Zr3SiGe2 (C2/c)

This crystal was modelled from ZrSi (Cmcm) by replacing 66.7% of the Si by Ge in an ordered pattern.

r2SCAN: meta-GGA DFT (VASP), gave the structure
HSE06: hybrid DFT (VASP), at the r2SCAN geometry
PBEsol: plane-wave DFT (VASP), relaxed for itself
PET-OMAD-S: machine-learned potential, relaxed for itself

Computing times, on virtual CPUs of a shared Intel Xeon server
Method | k-points | One run
r2SCAN (VASP) | 7×5×5 | not given
r2SCAN (GPAW) | 7×5×5 | 8.3 min on 8 CPUs
PBEsol (VASP) | 7×5×5 | not given
TPSS (VASP) | 7×5×5 | not given
mBEEF (VASP) | 7×5×5 | not given
HSE06 (VASP) | 8×6×6 | not given
PET-OMAD-S | n/a | under 1 s on 1 CPU
One run is the wall time to compute the 12-atom cell from scratch, at fixed geometry with those k-points, plus any analysis of its bands, orbitals and charges, which differs between methods. HSE06 (VASP) takes its exact exchange from every second k-point along each axis.

HSE06 tends to make a metal's bands too wide and its moments too large, so a GGA is often nearer to measurement. The density of states is a broadened average over interpolated bands, and can be 20% or more from the value at the Fermi level itself.

data_Zr3SiGe2
_symmetry_space_group_name_H-M 'C2/c'
_symmetry_Int_Tables_number 15
_cell_length_a 8.543
_cell_length_b 10.072
_cell_length_c 5.402
_cell_angle_alpha 90
_cell_angle_beta 108.63
_cell_angle_gamma 90
loop_
_atom_site_label
_atom_site_fract_x
_atom_site_fract_y
_atom_site_fract_z
Ge1 0.1642 0.335 0.0843
Si1 0 0.167 0.25
Zr1 0.3303 0.1072 0.415
Zr2 0 0.1034 0.75

Property | Method and value
Formation energy (eV/atom) | r2SCAN gives −0.899, PBEsol gives −0.930, PET-OMAD-S gives −0.943
Volume per atom (Å³) | r2SCAN gives 18.35, PBEsol gives 17.95, PET-OMAD-S gives 17.97
Bulk modulus (GPa) | PET-OMAD-S gives 128
Density of states within 0.4 eV of E_F (states/eV per atom) | r2SCAN gives 0.34, HSE06 gives 0.28, PBEsol gives 0.36

It has no band gap in r2SCAN, and the states at the Fermi level are mainly Zr d. It has none in HSE06 either.

At 0 K, PET-OMAD-S finds no imaginary vibration in a supercell of 24 atoms. Its r2SCAN energy of mixing from ZrSi and ZrGe in the Cmcm structure is +8 meV/atom.